Relaxed structures: AuCu2I3

One point defect at a time was put into AuCu2I3: I vacancy (site 3 of 6); Cu vacancy (site 2 of 4); Cu vacancy (site 4 of 4). The perfect cell has 36 atoms. Its lattice was held, and the atoms relaxed.

A neutral I vacancy (site 3 of 6) in AuCu2I3 (P3m1), 36-atom cell, spin-polarized, relaxed in PBEsol (VASP):
{"group": "P31m", "cell": {"a": 7.387, "c": 21.419}, "sites": [["Au", "3c", 0, 0.5876, 0.4448], ["Au", "3c", 0, 0.6715, 0.1128], ["Cu", "1a", 0, 0, 0.2919], ["Cu", "1a", 0, 0, 0.6803], ["Cu", "1a", 0, 0, 0.9533], ["Cu", "2b", "1/3", "2/3", 0.286], ["Cu", "2b", "1/3", "2/3", 0.6368], ["Cu", "2b", "1/3", "2/3", 0.9524], ["Cu", "3c", 0, 0.6662, 0.7951], ["I", "1a", 0, 0, 0.1723], ["I", "1a", 0, 0, 0.8325], ["I", "2b", "1/3", "2/3", 0.1676], ["I", "2b", "1/3", "2/3", 0.5183], ["I", "2b", "1/3", "2/3", 0.8321], ["I", "3c", 0, 0.6608, 0.6747], ["I", "3c", 0, 0.6636, 0.3244], ["I", "3c", 0, 0.6668, 0.9879]]}

A neutral Cu vacancy (site 2 of 4) in AuCu2I3 (P3m1), 36-atom cell, spin-polarized, relaxed in PBEsol (VASP):
{"group": "P31m", "cell": {"a": 7.387, "c": 21.419}, "sites": [["Au", "3c", 0, 0.6607, 0.1152], ["Au", "3c", 0, 0.7666, 0.4572], ["Cu", "1a", 0, 0, 0.2893], ["Cu", "1a", 0, 0, 0.9479], ["Cu", "2b", "1/3", "2/3", 0.298], ["Cu", "2b", "1/3", "2/3", 0.6216], ["Cu", "2b", "1/3", "2/3", 0.9511], ["Cu", "3c", 0, 0.6608, 0.7881], ["I", "1a", 0, 0, 0.171], ["I", "1a", 0, 0, 0.5533], ["I", "1a", 0, 0, 0.8274], ["I", "2b", "1/3", "2/3", 0.177], ["I", "2b", "1/3", "2/3", 0.5019], ["I", "2b", "1/3", "2/3", 0.8314], ["I", "3c", 0, 0.64, 0.6699], ["I", "3c", 0, 0.6673, 0.9903], ["I", "3c", 0, 0.6724, 0.3346]]}

A neutral Cu vacancy (site 4 of 4) in AuCu2I3 (P3m1), 36-atom cell, relaxed in PBEsol (VASP):
{"group": "P31m", "cell": {"a": 7.387, "c": 21.419}, "sites": [["Au", "1a", 0, 0, 0.1112], ["Au", "1a", 0, 0, 0.4581], ["Au", "2b", "1/3", "2/3", 0.1141], ["Au", "2b", "1/3", "2/3", 0.4563], ["Cu", "2b", "1/3", "2/3", 0.7964], ["Cu", "3c", 0, 0.3292, 0.6352], ["Cu", "3c", 0, 0.3323, 0.2922], ["Cu", "3c", 0, 0.3367, 0.9481], ["I", "1a", 0, 0, 0.3321], ["I", "1a", 0, 0, 0.6727], ["I", "1a", 0, 0, 0.9875], ["I", "2b", "1/3", "2/3", 0.3309], ["I", "2b", "1/3", "2/3", 0.6724], ["I", "2b", "1/3", "2/3", 0.9898], ["I", "3c", 0, 0.3314, 0.1728], ["I", "3c", 0, 0.3338, 0.8299], ["I", "3c", 0, 0.3346, 0.514]]}
